Hexagonal RbCaCO3F from first principles

This crystal was modelled from KCdCO3F (P-6m2) by replacing K by Rb, then replacing Cd by Ca.

VASP relaxed the cell in r2SCAN, with PBE PAW potentials (C, O, F, Ca_sv, Rb_sv), a 520 eV cutoff, Gaussian smearing of 0.1 eV. A copy was also relaxed with PBEsol (VASP) and the machine-learned potential SevenNet-0.

Computing times, on virtual CPUs of a shared Intel Xeon server
Method | k-points | One run
r2SCAN (VASP) | 9×9×9 | not given
r2SCAN (GPAW) | 9×9×9 | 5.1 min on 8 CPUs
PBEsol (VASP) | 9×9×9 | not given
r2SCAN+D3(BJ) (VASP) | 9×9×9 | not given
SevenNet-0 | n/a | under 1 s on 1 CPU
One run is the wall time to compute the 7-atom cell from scratch, at fixed geometry with those k-points, plus any analysis of its bands, orbitals and charges, which differs between methods.

The formation energy's elemental references include diamond-cubic C.

Property | r2SCAN | PBEsol | SevenNet-0
Band gap (eV) | 4.96 | 4.39 | n/a
Formation energy (eV/atom) | −2.622 | −2.486 | −2.454
Volume per atom (Å³) | 15.02 | 14.83 | 15.65
Bulk modulus (GPa) | n/a | n/a | 49
Harmonic-mean electron mass (m_e) | 0.567 | 0.558 | n/a

In r2SCAN the gap is direct; the valence edge is mainly O p.

A sample of this composition has been made, with a cell that fits P-62m (quoted by Zhuravlev et al., 2022).

At 0 K, SevenNet-0 finds it unstable, with imaginary vibration at the zone centre (down to 71i cm⁻¹).

data_RbCaCO3F
_symmetry_space_group_name_H-M 'P-6m2'
_symmetry_Int_Tables_number 187
_cell_length_a 5.143
_cell_length_b 5.143
_cell_length_c 4.591
_cell_angle_alpha 90
_cell_angle_beta 90
_cell_angle_gamma 120
loop_
_atom_site_label
_atom_site_fract_x
_atom_site_fract_y
_atom_site_fract_z
C1 0.3333 0.6667 0.5
O1 0.1886 0.3771 0.5
F1 0.6667 0.3333 0
Rb1 0 0 0
Ca1 0.6667 0.3333 0.5

Ca has 2 F at 2.30 and 6 O at 2.58 Å; C has 3 O at 1.29 Å.